Relaxed structures: Ti3Fe

In Ti3Fe, every Fe atom was replaced by Mn, Co, Cu or Os. Each began in the structure of Ti3Fe, and the atoms and the lattice relaxed within its symmetry.

Ti3Fe (Immm), relaxed in optB88-vdW (VASP):
{"group": "Immm", "cell": {"a": 3.01, "b": 4.412, "c": 8.863}, "sites": [["Fe", "2c", 0, 0, 0.5], ["Ti", "2a", 0, 0, 0], ["Ti", "4j", 0, 0.5, 0.2222]]}

Ti3Fe (Immm), relaxed in SCAN+rVV10 (VASP):
{"group": "Immm", "cell": {"a": 3.006, "b": 4.387, "c": 8.9}, "sites": [["Fe", "2c", 0, 0, 0.5], ["Ti", "2a", 0, 0, 0], ["Ti", "4j", 0, 0.5, 0.2198]]}

Ti3Fe (Immm), relaxed in LDA (SIESTA):
{"group": "Immm", "cell": {"a": 2.957, "b": 4.334, "c": 8.684}, "sites": [["Fe", "2c", 0, 0, 0.5], ["Ti", "2a", 0, 0, 0], ["Ti", "4j", 0, 0.5, 0.2236]]}

Ti3Co (Immm), relaxed in PBEsol (our DFT code):
{"group": "Immm", "cell": {"a": 3.042, "b": 4.318, "c": 8.743}, "sites": [["Co", "2c", 0, 0, 0.5], ["Ti", "2a", 0, 0, 0], ["Ti", "4j", 0, 0.5, 0.2297]]}

Ti3Co (Immm), relaxed in HSE06 (our DFT code):
{"group": "Immm", "cell": {"a": 3.045, "b": 4.374, "c": 8.828}, "sites": [["Co", "2c", 0, 0, 0.5], ["Ti", "2a", 0, 0, 0], ["Ti", "4j", 0, 0.5, 0.2252]]}

Ti3Cu (Immm), unstable to distortion according to a learned potential, relaxed in PBEsol (our DFT code):
{"group": "Immm", "cell": {"a": 3.189, "b": 4.267, "c": 8.901}, "sites": [["Cu", "2c", 0, 0, 0.5], ["Ti", "2a", 0, 0, 0], ["Ti", "4j", 0, 0.5, 0.2397]]}

Ti3Cu (Immm), unstable to distortion according to a learned potential, relaxed in HSE06 (our DFT code) (doubtful: it relaxed to a cell whose proportions differ from the given one's by over 8%):
{"group": "Immm", "cell": {"a": 3.059, "b": 4.506, "c": 9.171}, "sites": [["Cu", "2c", 0, 0, 0.5], ["Ti", "2a", 0, 0, 0], ["Ti", "4j", 0, 0.5, 0.2355]]}

Ti3Os (Immm), relaxed in optB88-vdW (VASP):
{"group": "Immm", "cell": {"a": 3.103, "b": 4.469, "c": 9.066}, "sites": [["Os", "2c", 0, 0, 0.5], ["Ti", "2a", 0, 0, 0], ["Ti", "4j", 0, 0.5, 0.232]]}

Ti3Os (Immm), relaxed in SCAN+rVV10 (VASP):
{"group": "Immm", "cell": {"a": 3.09, "b": 4.44, "c": 9.041}, "sites": [["Os", "2c", 0, 0, 0.5], ["Ti", "2a", 0, 0, 0], ["Ti", "4j", 0, 0.5, 0.2295]]}

Ti3Os (Immm), relaxed in LDA (SIESTA):
{"group": "Immm", "cell": {"a": 3.049, "b": 4.393, "c": 8.902}, "sites": [["Os", "2c", 0, 0, 0.5], ["Ti", "2a", 0, 0, 0], ["Ti", "4j", 0, 0.5, 0.2336]]}
